Crystal record: Sc6InGaN8 (C2)

This crystal was built from Sc3InN4 (C2/c; itself made from ScN by substitution) by replacing 50% of the In by Ga in an ordered pattern.

How was it computed?
Structure relaxed by r2SCAN in the program VASP. Also run on that structure: the hybrid HSE06 (VASP). Relaxed separately: PBEsol (VASP).

Computing times, on virtual CPUs of a shared Intel Xeon server
Method | k-points | One run
r2SCAN (VASP) | 5×5×5 | 2.6 min on 8 CPUs
PBEsol (VASP) | 5×5×5 | 2.4 min on 4 CPUs
HSE06 (VASP) | 3×3×3 | 13 min on 16 CPUs
One run is the wall time to compute the 16-atom cell from scratch, at fixed geometry with those k-points, plus any analysis of its bands, orbitals and charges, which differs between methods.

What does the calculation predict?
Method | Band gap (eV) | Formation energy (eV/atom) | Volume per atom (Å³) | Harmonic-mean electron mass (m_e)
r2SCAN | 1.26 | −1.637 | 11.40 | 0.449
HSE06 | 1.95 | n/a | n/a | n/a
PBEsol | 0.78 | −1.527 | 11.18 | 0.435

In r2SCAN the gap is indirect; the valence edge is mainly N p; the conduction edge is mainly Sc d. rSCAN in the program GPAW has no result, as it didn't converge within the allowed steps.

What is known of its stability?
At 0 K, the machine-learned potential PET-MAD-S 1.6 finds no imaginary vibration in a supercell of 32 atoms. Its r2SCAN energy of mixing from Sc3InN4 and Sc3GaN4 in the C2/c structure is +8 meV/atom.

Where are the atoms?
The crystal is monoclinic (C2). Its primitive cell in fractional coordinates:
a, b, c = 6.348, 6.348, 5.516 Å; α, β, γ = 106.52°, 106.52°, 60.32°
N 0.2505 0.4982 0.4969
N 0.7535 0.9955 0.508
N 0.0057 0.7457 0.9913
N 0.4891 0.2543 0.9947
N 0.7457 0.5109 0.5053
N 0.2543 0.9943 0.5087
N 0.5018 0.7495 0.0031
N 0.0045 0.2465 0.992
Sc 0.625 0.8749 0.7499
Sc 0.1251 0.375 0.7501
Sc 0.3714 0.1251 0.2469
Sc 0.8749 0.6286 0.2531
Sc 0.6254 0.3746 0.75
Sc 0.3716 0.6284 0.25
Ga 0.1274 0.8726 0.75
In 0.8741 0.1259 0.25